BaIr2Cd5 (Immm)

BaIr2Cd5 was modelled from BaIr2In5 (Immm) by replacing In by Cd.

Structure relaxed by r2SCAN in the program VASP. Relaxed separately: PBEsol (Quantum ESPRESSO) and the machine-learned potential MACE-MPA-0.

Computing times, on virtual CPUs of a shared Intel Xeon server
Method | k-points | One run
r2SCAN (VASP) | 10×10×10 | not given
PBEsol (Quantum ESPRESSO) | 10×10×10 | 6.4 min on 16 CPUs
MACE-MPA-0 | n/a | under 1 s on 1 CPU
One run is the wall time to compute the 8-atom cell from scratch, at fixed geometry with those k-points, plus any analysis of its bands, orbitals and charges, which differs between methods.

The density of states is a broadened average over interpolated bands, and can be 20% or more from the value at the Fermi level itself.

The crystal is orthorhombic (Immm). Its primitive cell in POSCAR format:
BaIr2Cd5
1.0
-2.2117 4.1022 5.2511
2.2117 -4.1022 5.2511
2.2117 4.1022 -5.2511
Cd Ba Ir
5 1 2
Direct
0.5 0 0.5
0.5155 0.3325 0.183
0.4845 0.6675 0.817
0.1495 0.3325 0.817
0.8505 0.6675 0.183
0 0 0
0.2472 0.7472 0.5
0.7528 0.2528 0.5

Property | Method and value
Formation energy (eV/atom) | r2SCAN gives −0.111, PBEsol gives −0.020, MACE-MPA-0 gives −0.074
Volume per atom (Å³) | r2SCAN gives 23.82, PBEsol gives 22.34, MACE-MPA-0 gives 24.65
Bulk modulus (GPa) | MACE-MPA-0 gives 46
Density of states at E_F (states/eV per atom) | r2SCAN gives 0.43, PBEsol gives 0.45

It has no band gap in r2SCAN.

At 0 K, MACE-MPA-0 finds no imaginary vibration in a supercell of 64 atoms.